Computed properties of Al7NAs6 (R3)

The starting structure is that of AlAs (F-43m), with 1/7 of the As replaced by N in one ordered arrangement.

r2SCAN: meta-GGA DFT (our DFT code), gave the structure
G0W0@r2SCAN: many-body GW (VASP), at the r2SCAN geometry
PBEsol: plane-wave DFT (our DFT code), relaxed for itself

Computing times, on virtual CPUs of a shared Intel Xeon server
Method | k-points | One run
r2SCAN (our DFT code) | 4×4×4 | 3 min on 1 CPU
r2SCAN (VASP) | 4×4×4 | not given
PBEsol (our DFT code) | 4×4×4 | 89 s on 1 CPU
r2SCAN+D3(BJ)-ATM (our DFT code) | 4×4×4 | 80 s on 1 CPU
HSE06 (our DFT code) | 2×2×2 | 2 min on 1 CPU
HISS (our DFT code) | 2×2×2 | 2.3 min on 1 CPU
G0W0@r2SCAN (VASP) | 3×3×3 | not given
evGW0@PBEsol (VASP) | 2×2×2 | not given
One run is the wall time to compute the 14-atom cell from scratch, at fixed geometry with those k-points, plus any analysis of its bands, orbitals and charges, which differs between methods.

The G0W0@r2SCAN k-mesh misses a band edge, which was reached by a step of 0.49 eV along the r2SCAN bands.

data_Al7NAs6
_symmetry_space_group_name_H-M 'R3'
_symmetry_Int_Tables_number 146
_cell_length_a 10.221
_cell_length_b 10.221
_cell_length_c 9.498
_cell_angle_alpha 90
_cell_angle_beta 90
_cell_angle_gamma 120
loop_
_atom_site_label
_atom_site_fract_x
_atom_site_fract_y
_atom_site_fract_z
N1 0 0 0.7518
Al1 0 0 0.9585
Al2 0.4683 0.1718 0.0179
Al3 0.2365 0.1847 0.3283
As1 0.2406 0.1858 0.0716
As2 0.091 0.4778 0.0954

Property | r2SCAN | G0W0@r2SCAN | PBEsol
Band gap (eV) | 1.65 | 2.09 | 1.17
Formation energy (eV/atom) | −0.672 | n/a | −0.500
Volume per atom (Å³) | 20.46 | n/a | 20.40
Mean static permittivity | n/a | n/a | 12.7
Bulk modulus (GPa) | n/a | n/a | 82

In r2SCAN the gap is indirect; the valence edge is mainly As p. The self-consistent evGW0@PBEsol in the program VASP gives a band gap of 1.85 eV.

At 0 K, PBEsol finds no imaginary vibration at the zone centre.